Crystal record: LaScO2S (P4mm)

The starting structure is a calculated one from the Alexandria database (agm004988196).

r2SCAN: meta-GGA DFT (our DFT code), gave the structure
HSE06: hybrid DFT (VASP), at the r2SCAN geometry
PBEsol: plane-wave DFT (our DFT code), relaxed for itself

Computing times, on virtual CPUs of a shared AMD EPYC server
Method | k-points | One run
r2SCAN (our DFT code) | 7×7×5 | 17 s on 1 CPU
PBEsol (our DFT code) | 7×7×5 | 16 s on 1 CPU
TASK (VASP) | 7×7×5 | not given
TPSSh (VASP) | 4×4×3 | not given
HSE06 (VASP) | 4×4×3 | not given
HSE06+BSE (VASP) | 8×8×5 | not given
One run is the wall time to compute the 5-atom cell from scratch, at fixed geometry with those k-points, plus any analysis of its bands, orbitals and charges, which differs between methods. The time of a method with +BSE in its name includes its semilocal bands and screening, but not the run whose gap it borrows.

The formation energy's elemental references include the S8 molecule. For the thermal conductivity, force constants were fitted to randomly displaced supercells, with k-meshes of their own, for the phonons' Boltzmann equation with three-phonon, four-phonon and isotope scattering. The crystal is perfect, ordered and at its 0 K volume, and conduction and scattering by electrons are left out. With r2SCAN or PBEsol, half of about 90 measured crystals came within a fifth and nine in ten within a factor of 2, not counting the softest and most anharmonic, for which no value is given. A random alloy can conduct several times less than an ordered one, and tens of times less if its masses differ widely. A learned potential lacks long-range dipole forces, and is typically 10 to 25% from DFT.

Method | Band gap (eV) | Formation energy (eV/atom) | Volume per atom (Å³) | Mean lattice thermal conductivity at 300 K (W/(m K))
r2SCAN | 3.52 | −3.415 | 18.38 | 16.6
HSE06 | 4.38 | n/a | n/a | n/a
PBEsol | 3.01 | −3.167 | 17.88 | 16.3

In r2SCAN the gap is indirect; the valence edge is mainly S p and O p; the conduction edge is mainly Sc d and La d. rSCAN in the program GPAW has no result, as it didn't converge within the allowed steps.

At 0 K, r2SCAN finds no imaginary vibration at the zone centre.

The crystal is tetragonal (P4mm). Its primitive cell in POSCAR format:
LaScO2S
1.0
3.9628 0 0
0 3.9628 0
0 0 5.8504
O S Sc La
2 1 1 1
Direct
0.5 0 0.24
0 0.5 0.24
0.5 0.5 0.7771
0.5 0.5 0.3495
0 0 0.9995